Tetragonal Cs2SrMnI2Br4 from first principles

Cs2SrMnI2Br4 was built from Cs2SrMgBr6 (Fm-3m) by replacing Mg by Mn, then replacing 33.3% of the Br by I in an ordered pattern.

The geometry is from HSE06 (our DFT code, 420 eV cutoff) under symmetry constraints. Single-point runs followed with LDA+U+SOC (VASP; U = 4.5 eV on Mn d). Values from r2SCAN (our DFT code) follow a separate relaxation.

Computing times, on virtual CPUs of a shared AMD EPYC server
Method | k-points | One run
HSE06 (our DFT code) | 4×4×4 | 53 s on 8 CPUs
r2SCAN (our DFT code) | 4×4×4 | 1.9 min on 1 CPU
LDA+U+SOC (VASP) | 4×4×4 | not given
r2SCAN+rVV10 (our DFT code) | 4×4×4 | 55 s on 4 CPUs
HSEsol (our DFT code) | 2×2×2 | 87 s on 1 CPU
PBEsol+DMFT (w2dynamics) | 6×6×6 | not given
One run is the wall time to compute the 10-atom cell from scratch, at fixed geometry with those k-points, plus any analysis of its bands, orbitals and charges, which differs between methods. Semilocal runs correct the energies, forces and stresses of HSEsol (our DFT code) for a coarse k-mesh, and a single run's time leaves them out. DMFT's k-points and times are for primitive cells, which can have fewer atoms, and one run covers its bands and all the iterations of its loop.

The formation energy's elemental references include the Br2 molecule, the I2 molecule and antiferromagnetic fcc Mn. Bulk Cs2SrMnI2Br4 was computed with parallel spins. At its relaxed geometry under PBEsol, the lower of two antiparallel starts ends within 15 meV per magnetic atom, so the true order is left open.

data_Cs2SrMnI2Br4
_symmetry_space_group_name_H-M 'I4/mmm'
_symmetry_Int_Tables_number 139
_cell_length_a 8.045
_cell_length_b 8.045
_cell_length_c 12.384
_cell_angle_alpha 90
_cell_angle_beta 90
_cell_angle_gamma 90
loop_
_atom_site_label
_atom_site_fract_x
_atom_site_fract_y
_atom_site_fract_z
Mn1 0 0 0.5
Br1 0.2643 0.2643 0
I1 0 0 0.2612
Sr1 0 0 0
Cs1 0 0.5 0.25

At 0 K, HSE06 finds it unstable, with imaginary vibration at the zone centre (down to 26i cm⁻¹).

Property | Method and value
Band gap (eV) | HSE06 gives 4.44, r2SCAN gives 3.30, LDA+U+SOC gives 2.95
Formation energy (eV/atom) | HSE06 gives −1.812, r2SCAN gives −1.927
Spin moment per atom (μB) | HSE06 gives 0.50, r2SCAN gives 0.50, LDA+U+SOC gives 0.50
Volume per atom (Å³) | HSE06 gives 40.08, r2SCAN gives 39.51

LDA in the program VASP disagrees on the band gap, giving 1.74 eV. Dynamical mean-field theory (PBEsol+DMFT in w2dynamics; U = 6.8 eV and J = 0.76 eV on Mn d; a static U of 3 eV on Br p and 3 eV on I p) describes the paramagnet at 600 K. Such results depend on U and J, and a gap is typically 0.6 eV off. The paramagnet is an insulator, whose states are 17% Mn d just below the gap and 1% just above. It has a gap of about 4.4 eV and unscreened d moments of up to 4.9 μB.